Relaxed structures: PbSnO3

In PbSnO3, every Sn atom was replaced by Zr or Hf. Each began in the structure of PbSnO3, and the atoms and the lattice relaxed within its symmetry.

PbZrO3 (Pm-3m), unstable to distortion according to a learned potential, relaxed in PBE (GPAW):
{"group": "Pm-3m", "cell": {"a": 4.177}, "sites": [["O", "3c", 0, 0.5, 0.5], ["Pb", "1a", 0, 0, 0], ["Zr", "1b", 0.5, 0.5, 0.5]]}
